Crystal record: Ti2Fe2Rh2AlGa (P-4m2)

Ti2Fe2Rh2AlGa was modelled from TiFeIrGa (F-43m) by making a 1 + 1 superlattice of Ga and Al (001) planes, then replacing Ir by Rh.

Method
Structure relaxed by r2SCAN in the program VASP. Relaxed separately: the hybrid HSE06 (VASP), PBEsol (VASP) and the machine-learned potential MACE-MPA-0.

Computing times, on virtual CPUs of a shared Intel Xeon server
Method | k-points | One run
r2SCAN (VASP) | 8×8×6 | not given
r2SCAN (GPAW) | 8×8×6 | 1.8 min on 8 CPUs
PBEsol (VASP) | 8×8×6 | not given
TPSS (VASP) | 8×8×6 | not given
mTASK (VASP) | 8×8×6 | not given
HSEsol (VASP) | 5×5×3 | not given
HSE06 (VASP) | 4×4×3 | not given
MACE-MPA-0 | n/a | under 1 s on 1 CPU
PBEsol+DMFT (w2dynamics) | 10×10×8 | not given
One run is the wall time to compute the 8-atom cell from scratch, at fixed geometry with those k-points, plus any analysis of its bands, orbitals and charges, which differs between methods. Semilocal runs correct the energies, forces and stresses of HSE06 (VASP) for a coarse k-mesh, and a single run's time leaves them out. DMFT's k-points and times are for primitive cells, which can have fewer atoms, and one run covers its bands and all the iterations of its loop.

The properties listed below are for a state with no moment on Fe. The HSE06 k-mesh is coarse, which can put its gap about 0.05 eV off. The density of states is a broadened average over interpolated bands, and can be 20% or more from the value at the Fermi level itself.

Structure
data_Ti2Fe2Rh2AlGa
_symmetry_space_group_name_H-M 'P-4m2'
_symmetry_Int_Tables_number 115
_cell_length_a 4.192
_cell_length_b 4.192
_cell_length_c 5.93
_cell_angle_alpha 90
_cell_angle_beta 90
_cell_angle_gamma 90
loop_
_atom_site_label
_atom_site_fract_x
_atom_site_fract_y
_atom_site_fract_z
Ti1 0 0 0
Ti2 0.5 0.5 0.5
Fe1 0.5 0 0.2493
Al1 0.5 0.5 0
Ga1 0 0 0.5
Rh1 0 0.5 0.2475

Properties
Property | r2SCAN | HSE06 | PBEsol | MACE-MPA-0
Band gap (eV) | 0.20 | 1.13 | 0.00 | n/a
Formation energy (eV/atom) | −0.675 | −0.673 | −0.744 | −0.666
Volume per atom (Å³) | 13.02 | 12.93 | 12.81 | 13.33
Bulk modulus (GPa) | 215 | n/a | 217 | 195
Density of states at E_F (states/eV per atom) | n/a | n/a | 0.13 | n/a
Shear modulus (GPa) | 128 | n/a | 118 | 92
Debye temperature from elasticity (K) | 558 | n/a | 535 | 477
Highest phonon at Γ (cm⁻¹) | n/a | n/a | 391 | 330

The r2SCAN gap is so narrow that the bands may be crossed or inverted. Dynamical mean-field theory (PBEsol+DMFT in w2dynamics; U = 6.6 eV and J = 0.82 eV on Fe d; U = 4.5 eV and J = 0.67 eV on Rh d; U = 3.7 eV and J = 0.57 eV on Ti d) describes the paramagnet at 600 K. Such results depend on U and J. The paramagnet is a Fermi liquid. It has a mass enhancement of 1.4 and no large unscreened d moment.

Stability
At 0 K, PBEsol finds no imaginary vibration at the zone centre.